Relaxed structures: MgZnO2

In MgZnO2, a fraction x of the Mg atoms was replaced by Cd. Every composition used one cell of 12 atoms with 3 of these sites, and the atoms and the lattice relaxed.

CdZnO2 (Pm), relaxed in PBE (VASP):
{"group": "Pm", "cell": {"a": 5.668, "b": 3.196, "c": 7.944, "beta": 90.54}, "sites": [["Cd", "1a", 0.0048, 0, 0.0146], ["Cd", "1a", 0.661, 0, 0.6631], ["Cd", "1b", 0.1617, 0.5, 0.6621], ["O", "1a", 0.3407, 0, 0.8455], ["O", "1a", 0.6723, 0, 0.1796], ["O", "1a", 0.9925, 0, 0.4728], ["O", "1b", 0.2177, 0.5, 0.171], ["O", "1b", 0.4914, 0.5, 0.4799], ["O", "1b", 0.8121, 0.5, 0.8463], ["Zn", "1a", 0.3341, 0, 0.3251], ["Zn", "1b", 0.5027, 0.5, 0.0055], ["Zn", "1b", 0.8092, 0.5, 0.3347]]}
